Relaxed structures: In2GaAlSb4

Films of In2GaAlSb4 with (11-20) faces were cut to different thicknesses. Each has the bulk's composition, and bare surfaces. Indices refer to the conventional cell of the ordered crystal (P3m1). The in-plane lattice was held at the bulk's, and all atoms relaxed.

The (11-20) surface of In2GaAlSb4 (P3m1), 4.5 Å film, relaxed in PBEsol:
16
Lattice="14.6997 0 0 0 7.731 0 0 0 15.232" pbc="T T F"
Sb 1.2 3.935 6.109
Sb 12.123 6.346 6.093
Sb 8.281 4.032 6.301
Sb 4.692 6.316 6.363
Ga 3.546 4.119 7.242
In 10.867 4.182 7.347
In 14.649 6.154 7.275
Al 7.119 6.149 7.362
In 10.867 0.317 7.885
Al 7.119 2.283 7.87
Ga 3.546 0.253 7.99
In 14.649 2.288 7.957
Sb 8.281 0.167 8.931
Sb 4.692 2.45 8.869
Sb 1.2 0.069 9.123
Sb 12.123 2.48 9.139

The (11-20) surface of In2GaAlSb4 (P3m1), 6.7 Å film, relaxed in PBEsol:
24
Lattice="14.6997 0 0 0 7.731 0 0 0 17.4639" pbc="T T F"
Sb 11.979 6.668 6.147
Sb 1.149 3.652 6.179
Sb 8.11 3.733 6.325
Sb 4.61 6.559 6.373
In 10.783 4.28 6.921
In 14.61 6.048 6.879
Ga 3.552 4.242 7.039
Al 7.089 6.034 7.106
Sb 1.182 0.032 8.732
Sb 8.276 0.087 8.732
Sb 4.692 2.503 8.732
Sb 12.097 2.548 8.732
Al 7.411 2.738 8.732
In 0.27 2.754 8.732
Ga 3.874 7.589 8.732
In 11.165 7.552 8.732
Ga 3.552 4.242 10.425
Al 7.089 6.034 10.358
In 10.783 4.28 10.543
In 14.61 6.048 10.585
Sb 8.11 3.733 11.139
Sb 4.61 6.559 11.091
Sb 1.149 3.652 11.285
Sb 11.979 6.668 11.317

The (11-20) surface of In2GaAlSb4 (P3m1), 8.9 Å film, relaxed in PBEsol:
32
Lattice="14.6997 0 0 0 7.731 0 0 0 19.6959" pbc="T T F"
Sb 1.158 3.707 6.106
Sb 11.99 6.594 6.067
Sb 8.088 3.781 6.353
Sb 4.587 6.525 6.465
In 10.734 4.316 7.038
In 14.58 6.021 6.97
Ga 3.501 4.234 7.139
Al 7.03 6.006 7.269
In 0.181 2.672 8.543
In 11.101 7.632 8.544
Al 7.386 2.662 8.678
Ga 3.808 7.68 8.728
Sb 1.136 0.023 8.781
Sb 8.25 0.071 8.789
Sb 4.675 2.52 8.775
Sb 12.049 2.558 8.764
Sb 1.136 3.888 10.915
Sb 8.25 3.936 10.907
Sb 4.675 6.386 10.921
Sb 12.049 6.424 10.932
Ga 3.808 3.814 10.968
Al 7.386 6.528 11.018
In 11.101 3.766 11.152
In 0.181 6.537 11.153
Al 7.03 2.141 12.427
Ga 3.501 0.369 12.557
In 10.734 0.451 12.658
In 14.58 2.155 12.726
Sb 4.587 2.659 13.231
Sb 8.088 7.647 13.342
Sb 11.99 2.729 13.629
Sb 1.158 7.572 13.59

The (11-20) surface of In2GaAlSb4 (P3m1), 11.2 Å film, relaxed in PBEsol:
40
Lattice="14.6997 0 0 0 7.731 0 0 0 21.9278" pbc="T T F"
Sb 1.147 3.678 6.136
Sb 11.956 6.623 6.084
Sb 8.057 3.763 6.396
Sb 4.572 6.532 6.488
In 14.559 6.011 6.91
In 10.716 4.318 6.985
Ga 3.479 4.247 7.164
Al 7.01 6.001 7.277
In 0.182 2.674 8.592
In 11.069 7.629 8.58
Sb 1.136 0.028 8.681
Sb 12.049 2.543 8.663
Al 7.346 2.659 8.725
Sb 8.228 0.079 8.778
Sb 4.648 2.52 8.802
Ga 3.802 7.673 8.757
In 11.043 3.814 10.964
Sb 1.139 3.861 10.964
Ga 3.808 3.878 10.964
Sb 8.196 3.884 10.964
Sb 4.669 6.439 10.964
Sb 12.007 6.449 10.964
In 0.129 6.478 10.964
Al 7.382 6.473 10.964
Sb 8.228 0.079 13.15
Sb 4.648 2.52 13.125
Sb 1.136 0.028 13.247
Al 7.346 2.659 13.203
Ga 3.802 7.673 13.171
Sb 12.049 2.543 13.265
In 0.182 2.674 13.336
In 11.069 7.629 13.348
Al 7.01 6.001 14.651
Ga 3.479 4.247 14.764
In 10.716 4.318 14.943
In 14.559 6.011 15.018
Sb 4.572 6.532 15.439
Sb 8.057 3.763 15.531
Sb 1.147 3.678 15.792
Sb 11.956 6.623 15.843
